Relaxed structures: In8Sn3

Films of In8Sn3 with (110) faces were cut to different thicknesses. Each has the bulk's composition, and bare surfaces. Indices refer to the conventional cell of the ordered crystal (C2/m). On the tetragonal axes of the simpler crystal in which In and Sn aren't told apart, (110) is of the type {831}. The in-plane lattice was held at the bulk's, and all atoms relaxed.

The (110) surface of In8Sn3 (C2/m), 4.3 Å film, relaxed in r2SCAN:
11
Lattice="11.3736 -0.0064 0 -1.1827 5.8546 0 0 0 16.9354" pbc="T T F"
In 10.467 0.58 6.695
Sn 4.309 4.265 6.958
In 5.637 1.592 7.246
In 1.932 0.276 8.053
In 7.082 4.464 8.311
Sn 10.192 3.852 8.468
In 1.928 3.246 8.624
In 8.261 1.579 8.883
In 4.556 0.263 9.69
Sn 4.702 3.444 9.978
In 11.099 1.269 10.24

The (110) surface of In8Sn3 (C2/m), 4.3 Å film, relaxed in PBEsol:
11
Lattice="11.3207 -0.0154 0 -1.1819 5.7812 0 0 0 16.9354" pbc="T T F"
In 10.515 0.887 6.741
In 5.501 1.626 7.15
Sn 4.055 4.268 7.056
In 2.15 0.069 7.872
In 7.086 4.677 8.061
Sn 10.142 3.795 8.468
In 1.876 2.928 8.874
In 7.995 1.754 9.064
In 4.643 0.198 9.786
Sn 4.908 3.337 9.88
In 10.95 0.921 10.194

The (110) surface of In8Sn3 (C2/m), 8.7 Å film, relaxed in r2SCAN:
22
Lattice="11.3736 -0.0064 0 -1.1827 5.8546 0 0 0 21.2821" pbc="T T F"
In 9.365 -0.005 6.771
In 5.097 0.873 7.021
In 0.611 1.93 7.327
In 7.694 2.656 7.672
Sn 3.417 3.455 8.178
Sn 10.347 4.354 8.579
In 2.748 0.071 9.049
Sn 5.972 5.138 9.05
In 9.794 1.009 9.692
In 5.386 1.638 10.082
In 1.098 2.418 10.447
In 7.914 3.295 10.835
In 3.626 4.075 11.2
In -0.783 4.704 11.59
Sn 3.04 0.575 12.232
In 6.263 5.642 12.233
Sn 10.038 1.353 12.703
Sn 5.594 2.259 13.104
In 1.317 3.057 13.61
In 8.401 3.783 13.955
In 3.915 4.84 14.262
In -0.354 5.718 14.511

The (110) surface of In8Sn3 (C2/m), 8.7 Å film, relaxed in PBEsol:
22
Lattice="11.3207 -0.0154 0 -1.1819 5.7812 0 0 0 21.2821" pbc="T T F"
In 8.103 5.735 6.809
In 4.96 0.733 7.079
In 0.588 1.726 7.426
In 7.534 2.507 7.683
Sn 3.277 3.298 8.18
Sn 10.207 4.126 8.555
Sn 5.874 4.968 9
In 1.48 5.755 9.15
In 9.691 0.891 9.746
In 5.333 1.586 10.095
In 1.057 2.383 10.488
In 7.908 3.25 10.794
In 3.632 4.048 11.187
In -0.726 4.742 11.537
In 6.303 5.659 12.132
Sn 3.091 0.666 12.282
Sn 10.079 1.492 12.727
Sn 5.688 2.335 13.103
In 1.431 3.126 13.599
In 8.377 3.907 13.856
In 4.005 4.9 14.203
In -0.32 5.68 14.473

The (110) surface of In8Sn3 (C2/m), 13.0 Å film, relaxed in r2SCAN:
33
Lattice="11.3736 -0.0064 0 -1.1827 5.8546 0 0 0 25.6288" pbc="T T F"
In 7.998 5.23 6.796
In 4.937 0.202 6.911
In 0.464 1.169 7.379
In 7.575 2.063 7.604
Sn 3.195 2.853 8.023
Sn 10.173 3.746 8.594
Sn 5.707 4.468 8.885
In 1.461 5.32 9.031
In 9.641 0.602 9.758
In 5.344 1.188 9.932
In 1.016 2.172 10.432
In 7.818 3.251 10.861
In 3.706 3.635 11.22
In -0.773 4.846 11.572
In 7.455 0.219 12.003
Sn 3.204 0.389 12.084
Sn 10.193 1.855 12.814
Sn 5.808 3.327 13.545
In 1.558 3.498 13.626
In 8.603 4.725 14.057
In 5.307 0.081 14.408
In 1.194 0.466 14.768
In 7.996 1.545 15.197
In 3.669 2.529 15.697
In -0.628 3.115 15.871
In 6.368 4.251 16.597
Sn 2.123 5.103 16.744
Sn 9.03 5.819 17.034
Sn 5.817 0.864 17.606
In 1.437 1.653 18.025
In 8.549 2.548 18.25
In 4.076 3.515 18.717
In -0.168 4.341 18.833

The (110) surface of In8Sn3 (C2/m), 13.0 Å film, relaxed in PBEsol:
33
Lattice="11.3207 -0.0154 0 -1.1819 5.7812 0 0 0 25.6288" pbc="T T F"
In 8.051 5.508 6.765
In 4.929 0.563 7.066
In 0.495 1.489 7.458
In 7.575 2.333 7.581
Sn 3.225 3.125 8.078
Sn 10.195 4.001 8.543
Sn 5.8 4.786 8.869
In 1.479 5.631 9.191
In 9.609 0.774 9.78
In 5.362 1.59 10.071
In 1.034 2.422 10.483
In 7.945 3.329 10.782
In 3.643 4.124 11.158
In -0.691 4.975 11.629
In 7.435 0.08 12.042
Sn 3.193 0.855 12.388
Sn 10.144 1.823 12.814
Sn 5.775 2.808 13.241
In 1.533 3.582 13.587
In 8.477 4.469 14
In 4.143 5.319 14.471
In 1.023 0.333 14.847
In 7.933 1.24 15.146
In 3.605 2.072 15.557
In 10.679 2.872 15.848
In 6.307 3.812 16.438
Sn 1.986 4.657 16.76
Sn 8.912 5.427 17.086
Sn 5.742 0.538 17.551
In 1.393 1.329 18.048
In 8.472 2.173 18.17
In 4.038 3.099 18.563
In -0.266 3.935 18.864
